Relaxed structures: Ga4NP2Bi

In Ga4NP2Bi, every Ga atom was replaced by Al or In. Each began in the structure of Ga4NP2Bi, and the atoms and the lattice relaxed within its symmetry.

Ga4NP2Bi (Pmm2), relaxed in r2SCAN (our DFT code):
{"group": "Pmm2", "cell": {"a": 3.634, "b": 3.912, "c": 11.363}, "sites": [["Bi", "1c", 0.5, 0, 0.8852], ["Ga", "1a", 0, 0, 0.0807], ["Ga", "1a", 0, 0, 0.479], ["Ga", "1d", 0.5, 0.5, 0.2348], ["Ga", "1d", 0.5, 0.5, 0.724], ["N", "1b", 0, 0.5, 0.1459], ["P", "1b", 0, 0.5, 0.5976], ["P", "1c", 0.5, 0, 0.3527]]}

Ga4NP2Bi (Pmm2), relaxed in PBEsol (our DFT code):
{"group": "Pmm2", "cell": {"a": 3.618, "b": 3.881, "c": 11.414}, "sites": [["Bi", "1c", 0.5, 0, 0.8861], ["Ga", "1a", 0, 0, 0.0823], ["Ga", "1a", 0, 0, 0.4786], ["Ga", "1d", 0.5, 0.5, 0.2346], ["Ga", "1d", 0.5, 0.5, 0.7228], ["N", "1b", 0, 0.5, 0.1459], ["P", "1b", 0, 0.5, 0.5971], ["P", "1c", 0.5, 0, 0.3526]]}

Ga4NP2Bi (Pmm2), relaxed in N12 (VASP):
{"group": "Pmm2", "cell": {"a": 3.61, "b": 3.853, "c": 11.503}, "sites": [["Bi", "1c", 0.5, 0, 0.8856], ["Ga", "1a", 0, 0, 0.0845], ["Ga", "1a", 0, 0, 0.4774], ["Ga", "1d", 0.5, 0.5, 0.2361], ["Ga", "1d", 0.5, 0.5, 0.7191], ["N", "1b", 0, 0.5, 0.1488], ["P", "1b", 0, 0.5, 0.5952], ["P", "1c", 0.5, 0, 0.3533]]}

Ga4NP2Bi (Pmm2), relaxed in HSE06 (our DFT code):
{"group": "Pmm2", "cell": {"a": 3.631, "b": 3.929, "c": 11.349}, "sites": [["Bi", "1c", 0.5, 0, 0.885], ["Ga", "1a", 0, 0, 0.0812], ["Ga", "1a", 0, 0, 0.4792], ["Ga", "1d", 0.5, 0.5, 0.2341], ["Ga", "1d", 0.5, 0.5, 0.7253], ["N", "1b", 0, 0.5, 0.1455], ["P", "1b", 0, 0.5, 0.5977], ["P", "1c", 0.5, 0, 0.3519]]}

Al4NP2Bi (Pmm2), relaxed in PBEsol (our DFT code):
{"group": "Pmm2", "cell": {"a": 3.593, "b": 3.77, "c": 11.512}, "sites": [["Al", "1a", 0, 0, 0.092], ["Al", "1a", 0, 0, 0.4754], ["Al", "1d", 0.5, 0.5, 0.2244], ["Al", "1d", 0.5, 0.5, 0.7221], ["Bi", "1c", 0.5, 0, 0.8937], ["N", "1b", 0, 0.5, 0.1469], ["P", "1b", 0, 0.5, 0.5973], ["P", "1c", 0.5, 0, 0.3482]]}

Al4NP2Bi (Pmm2), relaxed in N12 (VASP) (doubtful: it relaxed to a cell whose proportions differ from the given one's by over 8%):
{"group": "Pmm2", "cell": {"a": 3.565, "b": 3.685, "c": 11.557}, "sites": [["Al", "1a", 0, 0, 0.098], ["Al", "1a", 0, 0, 0.4731], ["Al", "1d", 0.5, 0.5, 0.2241], ["Al", "1d", 0.5, 0.5, 0.7162], ["Bi", "1c", 0.5, 0, 0.8953], ["N", "1b", 0, 0.5, 0.1498], ["P", "1b", 0, 0.5, 0.5946], ["P", "1c", 0.5, 0, 0.3489]]}

Al4NP2Bi (Pmm2), relaxed in HSE06 (our DFT code):
{"group": "Pmm2", "cell": {"a": 3.73, "b": 3.853, "c": 10.806}, "sites": [["Al", "1a", 0, 0, 0.0787], ["Al", "1a", 0, 0, 0.4759], ["Al", "1d", 0.5, 0.5, 0.2192], ["Al", "1d", 0.5, 0.5, 0.7331], ["Bi", "1c", 0.5, 0, 0.8989], ["N", "1b", 0, 0.5, 0.1462], ["P", "1b", 0, 0.5, 0.6027], ["P", "1c", 0.5, 0, 0.3452]]}

In4NP2Bi (Pmm2), relaxed in PBEsol (our DFT code):
{"group": "Pmm2", "cell": {"a": 3.986, "b": 4.048, "c": 12.455}, "sites": [["Bi", "1c", 0.5, 0, 0.8913], ["In", "1a", 0, 0, 0.0693], ["In", "1a", 0, 0, 0.4782], ["In", "1d", 0.5, 0.5, 0.2326], ["In", "1d", 0.5, 0.5, 0.7249], ["N", "1b", 0, 0.5, 0.1455], ["P", "1b", 0, 0.5, 0.6022], ["P", "1c", 0.5, 0, 0.356]]}

In4NP2Bi (Pmm2), relaxed in N12 (VASP):
{"group": "Pmm2", "cell": {"a": 3.977, "b": 4.019, "c": 12.547}, "sites": [["Bi", "1c", 0.5, 0, 0.8901], ["In", "1a", 0, 0, 0.0716], ["In", "1a", 0, 0, 0.4772], ["In", "1d", 0.5, 0.5, 0.2353], ["In", "1d", 0.5, 0.5, 0.7202], ["N", "1b", 0, 0.5, 0.1486], ["P", "1b", 0, 0.5, 0.5997], ["P", "1c", 0.5, 0, 0.3574]]}

In4NP2Bi (Pmm2), relaxed in HSE06 (our DFT code):
{"group": "Pmm2", "cell": {"a": 3.996, "b": 4.182, "c": 12.111}, "sites": [["Bi", "1c", 0.5, 0, 0.8896], ["In", "1a", 0, 0, 0.0668], ["In", "1a", 0, 0, 0.4806], ["In", "1d", 0.5, 0.5, 0.2322], ["In", "1d", 0.5, 0.5, 0.7311], ["N", "1b", 0, 0.5, 0.1437], ["P", "1b", 0, 0.5, 0.6028], ["P", "1c", 0.5, 0, 0.3532]]}

Al4NP2Bi (Pmm2), held on the lattice of Ga4NP2Bi, relaxed in r2SCAN (our DFT code):
{"group": "Pmm2", "cell": {"a": 3.634, "b": 3.912, "c": 11.363}, "sites": [["Al", "1a", 0, 0, 0.0899], ["Al", "1a", 0, 0, 0.4766], ["Al", "1d", 0.5, 0.5, 0.2251], ["Al", "1d", 0.5, 0.5, 0.7253], ["Bi", "1c", 0.5, 0, 0.8912], ["N", "1b", 0, 0.5, 0.1472], ["P", "1b", 0, 0.5, 0.5973], ["P", "1c", 0.5, 0, 0.3475]]}

Al4NP2Bi (Pmm2), held on the lattice of Ga4NP2Bi, relaxed in PBEsol (our DFT code):
{"group": "Pmm2", "cell": {"a": 3.618, "b": 3.881, "c": 11.415}, "sites": [["Al", "1a", 0, 0, 0.0929], ["Al", "1a", 0, 0, 0.4759], ["Al", "1d", 0.5, 0.5, 0.2248], ["Al", "1d", 0.5, 0.5, 0.7239], ["Bi", "1c", 0.5, 0, 0.8925], ["N", "1b", 0, 0.5, 0.1471], ["P", "1b", 0, 0.5, 0.5962], ["P", "1c", 0.5, 0, 0.3466]]}

Al4NP2Bi (Pmm2), held on the lattice of Ga4NP2Bi, relaxed in N12 (VASP):
{"group": "Pmm2", "cell": {"a": 3.611, "b": 3.85, "c": 11.51}, "sites": [["Al", "1a", 0, 0, 0.0999], ["Al", "1a", 0, 0, 0.4737], ["Al", "1d", 0.5, 0.5, 0.225], ["Al", "1d", 0.5, 0.5, 0.7175], ["Bi", "1c", 0.5, 0, 0.8928], ["N", "1b", 0, 0.5, 0.1507], ["P", "1b", 0, 0.5, 0.5931], ["P", "1c", 0.5, 0, 0.3472]]}

Al4NP2Bi (Pmm2), held on the lattice of Ga4NP2Bi, relaxed in HSE06 (our DFT code):
{"group": "Pmm2", "cell": {"a": 3.631, "b": 3.929, "c": 11.346}, "sites": [["Al", "1a", 0, 0, 0.0894], ["Al", "1a", 0, 0, 0.4767], ["Al", "1d", 0.5, 0.5, 0.2252], ["Al", "1d", 0.5, 0.5, 0.7272], ["Bi", "1c", 0.5, 0, 0.8906], ["N", "1b", 0, 0.5, 0.1467], ["P", "1b", 0, 0.5, 0.5976], ["P", "1c", 0.5, 0, 0.3467]]}
